Relaxed structures: PdPtGe

Shear strain was applied to PdPtGe between [010] and [001]. The strain is the decrease of the right angle between them, in hundredths of a radian. Indices refer to the conventional cell of the ordered crystal (Amm2). On the hexagonal axes of the simpler crystal in which Pd and Pt aren't told apart, [001] is of the type <11-20> and [010] is of the type <10-10>. Only the atoms relaxed in the strained cells.

PdPtGe (Amm2), +1.8% shear strain between [010] and [001], relaxed in PBEsol (VASP):
{"group": "Pm", "cell": {"a": 6.56, "b": 3.549, "c": 6.661, "beta": 119.47}, "sites": [["Ge", "1a", 0.325, 0, 0.6628], ["Ge", "1a", 0.6715, 0, 0.3375], ["Ge", "1b", 0.9997, 0.5, 0.9976], ["Pd", "1a", 0.0005, 0, 0.2645], ["Pd", "1b", 0.3893, 0.5, 0.3923], ["Pd", "1b", 0.613, 0.5, 0.0051], ["Pt", "1a", 0.2744, 0, 0.0044], ["Pt", "1a", 0.726, 0, 0.7302], ["Pt", "1b", 0.0006, 0.5, 0.6055]]}

PdPtGe (Amm2), +3.6% shear strain between [010] and [001], relaxed in PBEsol (VASP):
{"group": "Pm", "cell": {"a": 6.509, "b": 3.549, "c": 6.662, "beta": 118.7}, "sites": [["Ge", "1a", 0.9994, 0, 0.9971], ["Ge", "1b", 0.3232, 0.5, 0.6613], ["Ge", "1b", 0.6698, 0.5, 0.3373], ["Pd", "1a", 0.3901, 0, 0.3926], ["Pd", "1a", 0.6142, 0, 0.0067], ["Pd", "1b", 0.0009, 0.5, 0.2646], ["Pt", "1a", 0.0016, 0, 0.6058], ["Pt", "1b", 0.2747, 0.5, 0.0046], ["Pt", "1b", 0.7261, 0.5, 0.7301]]}

PdPtGe (Amm2), +5.4% shear strain between [010] and [001], relaxed in PBEsol (VASP):
{"group": "Pm", "cell": {"a": 6.457, "b": 3.549, "c": 6.663, "beta": 117.92}, "sites": [["Ge", "1a", 0.999, 0, 0.9964], ["Ge", "1b", 0.3215, 0.5, 0.6598], ["Ge", "1b", 0.6681, 0.5, 0.3372], ["Pd", "1a", 0.3907, 0, 0.3931], ["Pd", "1a", 0.6155, 0, 0.0085], ["Pd", "1b", 0.0014, 0.5, 0.2645], ["Pt", "1a", 0.0026, 0, 0.6059], ["Pt", "1b", 0.275, 0.5, 0.0047], ["Pt", "1b", 0.7261, 0.5, 0.7299]]}
